Computed properties of La4Cu4As3P (Imm2)

This crystal was modelled from LaPdP (P63/mmc) by replacing Pd by Cu, then replacing 75% of the P by As in an ordered pattern.

Structure relaxed by r2SCAN in the program VASP. Also run on that structure: BEEF-vdW (VASP). Relaxed separately: PBEsol (Quantum ESPRESSO) and the machine-learned potential PET-OMat-S.

Computing times, on virtual CPUs of a shared AMD EPYC server
Method | k-points | One run
r2SCAN (VASP) | 7×7×7 | not given
PBEsol (Quantum ESPRESSO) | 7×7×7 | 5.9 min on 16 CPUs
BEEF-vdW (VASP) | 7×7×7 | not given
PET-OMat-S | n/a | under 1 s on 1 CPU
One run is the wall time to compute the 12-atom cell from scratch, at fixed geometry with those k-points, plus any analysis of its bands, orbitals and charges, which differs between methods.

The formation energy's elemental references include orthorhombic P. BEEF-vdW is a GGA with nonlocal correlation for dispersion forces, fitted with surface chemistry in mind. The density of states is a broadened average over interpolated bands, and can be 20% or more from the value at the Fermi level itself.

Property | r2SCAN | PBEsol | PET-OMat-S | BEEF-vdW
Formation energy (eV/atom) | −1.090 | −0.971 | −0.962 | n/a
Volume per atom (Å³) | 21.09 | 20.40 | 21.23 | n/a
Bulk modulus (GPa) | n/a | n/a | 88 | n/a
Density of states within 0.4 eV of E_F (states/eV per atom) | 0.58 | 0.62 | n/a | 0.64

It has no band gap in r2SCAN.

At 0 K, PET-OMat-S finds no imaginary vibration in a supercell of 24 atoms.

The crystal is orthorhombic (Imm2). Its primitive cell in POSCAR format:
La4Cu4As3P
1.0
-4.1165 0 0
0 7.1404 0
-2.0583 -3.5702 -8.6115
As P Cu La
3 1 4 4
Direct
0.3748 0.9585 0.2505
0.8752 0.458 0.2495
0.625 0.0407 0.75
0.125 0.543 0.75
0.125 0.22 0.75
0.625 0.6977 0.75
0.8743 0.792 0.2513
0.3757 0.2907 0.2487
0.0011 0.9965 0.9977
0.5008 0.5012 0.9984
0.2489 0.7488 0.5023
0.7492 0.2529 0.5016